Relaxed structures: NbWMo2Se8

One point defect at a time was put into NbWMo2Se8: Se vacancy (site 4 of 8); Se-on-Mo antisite (site 2 of 2); H interstitial. The perfect cell has 24 atoms. Its lattice was held, and the atoms relaxed.

NbWMo2Se8 (Cm), relaxed in r2SCAN+rVV10:
{"group": "Cm", "cell": {"a": 26.573, "b": 3.348, "c": 5.797, "beta": 102.6}, "sites": [["Mo", "2a", 0.125, 0.5, 0.2864], ["Mo", "2a", 0.375, 0, 0.7072], ["Nb", "2a", 0.125, 0, 0.7978], ["Se", "2a", 0.0596, 0.5, 0.8962], ["Se", "2a", 0.0616, 0, 0.3911], ["Se", "2a", 0.1883, 0, 0.5177], ["Se", "2a", 0.1904, 0.5, 0.027], ["Se", "2a", 0.3115, 0.5, 0.4779], ["Se", "2a", 0.3117, 0, 0.9788], ["Se", "2a", 0.4383, 0, 0.1054], ["Se", "2a", 0.4385, 0.5, 0.6049], ["W", "2a", 0.375, 0.5, 0.2096]]}

NbWMo2Se8 (Cm), relaxed in rVV10:
{"group": "Cm", "cell": {"a": 26.693, "b": 3.396, "c": 5.882, "beta": 102.73}, "sites": [["Mo", "2a", 0.125, 0.5, 0.9623], ["Mo", "2a", 0.375, 0, 0.0429], ["Nb", "2a", 0.125, 0, 0.4533], ["Se", "2a", 0.0589, 0.5, 0.2223], ["Se", "2a", 0.0606, 0, 0.7308], ["Se", "2a", 0.1894, 0, 0.8597], ["Se", "2a", 0.1911, 0.5, 0.3545], ["Se", "2a", 0.3106, 0.5, 0.1443], ["Se", "2a", 0.3107, 0, 0.6439], ["Se", "2a", 0.4393, 0, 0.7724], ["Se", "2a", 0.4394, 0.5, 0.273], ["W", "2a", 0.375, 0.5, 0.5405]]}

A neutral Se vacancy (site 4 of 8) in NbWMo2Se8 (Cm), 24-atom cell, relaxed in r2SCAN+rVV10:
23
Lattice="-1.1873 -3.3485 5.6745 1.1873 -3.3485 -5.6745 12.0977 1.6742 5.4939" pbc="T T T"
Se 2.356 -3.345 -3.481
Nb 3.563 -3.357 -1.195
Se 1.698 -5.021 -0.612
Se 1.71 -1.674 -0.609
Se 8.32 -3.322 -0.251
Se 5.016 -1.673 0.083
W 9.695 -1.675 1.095
Mo 2.983 -5.023 1.576
Mo 2.979 -1.672 1.587
Se 1.168 -3.35 2.194
Se 7.716 -5.023 2.638
Se 7.707 -1.675 2.599
Se 4.387 -3.35 2.869
Se 4.389 0.003 2.869
Mo 9.135 -3.312 3.849
Mo 9.135 -0.038 3.85
Nb 2.374 -3.339 4.48
Se 7.133 -3.376 5.423
Se 3.842 -1.674 5.758
Se 10.32 -3.348 6.128
Se 10.32 -0.002 6.128
W 8.521 -1.675 6.735
Se 9.748 -1.675 8.936

A neutral Se vacancy (site 4 of 8) in NbWMo2Se8 (Cm), 24-atom cell, relaxed in rVV10:
23
Lattice="-1.2051 -3.3964 5.7575 1.2051 -3.3964 -5.7575 12.1401 1.6982 5.5454" pbc="T T T"
Se 2.344 -3.395 -3.54
Nb 3.581 -3.396 -1.229
Se 1.691 -5.092 -0.629
Se 1.692 -1.698 -0.629
Se 8.342 -3.37 -0.276
Se 5.061 -1.697 0.077
W 9.741 -1.699 1.1
Mo 2.988 -5.094 1.603
Mo 2.986 -1.696 1.604
Se 1.14 -3.396 2.217
Se 7.709 -1.7 2.615
Se 7.727 -5.096 2.655
Se 4.424 -3.395 2.906
Se 4.427 0.001 2.906
Mo 9.173 -3.354 3.882
Mo 9.173 -0.045 3.881
Nb 2.374 -3.394 4.53
Se 7.137 -3.425 5.481
Se 3.859 -1.697 5.834
Se 10.382 -3.397 6.197
Se 10.382 -0.002 6.197
W 8.549 -1.699 6.813
Se 9.8 -1.699 9.05

A neutral Se-on-Mo antisite (site 2 of 2) in NbWMo2Se8 (Cm), 24-atom cell, relaxed in r2SCAN+rVV10:
24
Lattice="-1.1873 -3.3485 5.6745 1.1873 -3.3485 -5.6745 12.0977 1.6742 5.4939" pbc="T T T"
Se 2.35 -3.335 -3.459
Nb 3.554 -3.409 -1.176
Se 1.664 -5.027 -0.596
Se 1.733 -1.678 -0.574
Se 8.315 -3.344 -0.176
Se 4.98 -1.678 0.104
W 9.702 -1.592 1.112
Mo 2.981 -5.025 1.574
Mo 2.96 -1.679 1.649
Se 1.161 -3.369 2.214
Se 7.628 -5.152 2.61
Se 7.625 -1.536 2.608
Se 4.386 -3.367 2.892
Se 4.383 0.01 2.892
Se 9.299 -3.344 3.152
Se 11.029 -1.522 3.306
Mo 9.117 0.003 3.93
Nb 2.366 -3.297 4.495
Se 7.1 -3.345 5.507
Se 3.869 -1.68 5.783
Se 10.307 -3.345 6.15
Se 10.307 0.004 6.163
W 8.516 -1.749 6.785
Se 9.839 -1.818 8.981

A neutral Se-on-Mo antisite (site 2 of 2) in NbWMo2Se8 (Cm), 24-atom cell, relaxed in rVV10:
24
Lattice="-1.2051 -3.3964 5.7575 1.2051 -3.3964 -5.7575 12.1401 1.6982 5.5454" pbc="T T T"
Se 2.345 -3.393 -3.524
Nb 3.575 -3.407 -1.215
Se 1.688 -5.096 -0.608
Se 1.703 -1.697 -0.605
Se 8.327 -3.396 -0.191
Se 5.051 -1.699 0.091
W 9.744 -1.615 1.116
Mo 2.986 -5.091 1.62
Mo 2.981 -1.702 1.632
Se 1.136 -3.399 2.232
Se 7.61 -5.246 2.619
Se 7.609 -1.546 2.618
Se 4.43 -3.399 2.926
Se 4.422 0.002 2.925
Se 9.315 -3.396 3.173
Se 11.096 -1.545 3.35
Mo 9.145 0 3.977
Nb 2.372 -3.386 4.536
Se 7.116 -3.397 5.554
Se 3.86 -1.698 5.85
Se 10.379 -3.396 6.245
Se 10.361 0 6.243
W 8.539 -1.782 6.874
Se 9.89 -1.851 9.107

A neutral H interstitial in NbWMo2Se8 (Cm), 24-atom cell, relaxed in r2SCAN+rVV10:
25
Lattice="-1.1873 -3.3485 5.6745 1.1873 -3.3485 -5.6745 12.0977 1.6742 5.4939" pbc="T T T"
Se 2.276 -3.415 -3.455
Nb 3.49 -3.416 -1.189
Se 1.641 -5.09 -0.578
Se 1.643 -1.741 -0.579
Se 8.207 -3.416 -0.246
Se 4.938 -1.741 0.111
W 9.646 -1.739 1.067
Mo 2.901 -5.089 1.625
Mo 2.901 -1.742 1.625
H 9.447 -3.416 2.009
Se 1.088 -3.416 2.22
Se 7.606 -5.109 2.626
Se 7.606 -1.722 2.626
Se 4.323 -3.415 2.897
Se 4.322 -0.067 2.896
Se 10.89 -1.723 3.314
Mo 9.051 -3.416 3.919
Mo 9.054 -0.067 3.902
Nb 2.302 -3.415 4.486
Se 7.026 -3.416 5.466
Se 3.751 -1.741 5.786
Se 10.284 -3.416 6.147
Se 10.305 -0.067 6.116
W 8.459 -1.744 6.741
Se 9.703 -1.76 8.988

A neutral H interstitial in NbWMo2Se8 (Cm), 24-atom cell, relaxed in rVV10:
25
Lattice="-1.2051 -3.3964 5.7575 1.2051 -3.3964 -5.7575 12.1401 1.6982 5.5454" pbc="T T T"
Se 2.269 -3.463 -3.513
Nb 3.507 -3.465 -1.216
Se 1.627 -5.162 -0.597
Se 1.63 -1.766 -0.598
Se 8.22 -3.465 -0.274
Se 4.981 -1.766 0.104
W 9.687 -1.765 1.064
Mo 2.91 -5.162 1.641
Mo 2.909 -1.766 1.641
H 9.487 -3.465 2.019
Se 1.063 -3.465 2.244
Se 7.607 -5.183 2.643
Se 7.607 -1.745 2.643
Se 4.359 -3.464 2.934
Se 4.357 -0.068 2.933
Se 10.959 -1.746 3.346
Mo 9.087 -0.068 3.937
Mo 9.084 -3.465 3.952
Nb 2.302 -3.463 4.541
Se 7.023 -3.465 5.523
Se 3.777 -1.766 5.862
Se 10.341 -3.465 6.217
Se 10.365 -0.068 6.184
W 8.482 -1.768 6.822
Se 9.754 -1.787 9.103
